Relaxed structures: Rh2CuNiAl2

The Ni and Cu atoms of Rh2CuNiAl2 were arranged in different patterns on the sites that they share. All patterns used one cell of 12 atoms with 4 of these sites, and the atoms and the lattice relaxed.

Rh2CuNiAl2 (Cmmm), relaxed in PBEsol (Quantum ESPRESSO):
{"group": "Cmmm", "cell": {"a": 7.82, "b": 8.569, "c": 5.425}, "sites": [["Al", "4i", 0, 0.1897, 0], ["Al", "4j", 0, 0.3345, 0.5], ["Cu", "4g", 0.2378, 0.5, 0], ["Ni", "4h", 0.2484, 0, 0.5], ["Rh", "8m", 0.25, 0.25, 0.2536]]}

Rh2CuNiAl2 (Cmcm), relaxed in PBEsol (Quantum ESPRESSO):
{"group": "Cmcm", "cell": {"a": 8.583, "b": 7.784, "c": 5.407}, "sites": [["Al", "8g", 0.1735, 0.252, 0.25], ["Cu", "4c", 0, 0.4759, 0.75], ["Ni", "4c", 0, 0.0044, 0.25], ["Rh", "8e", 0.2473, 0, 0]]}
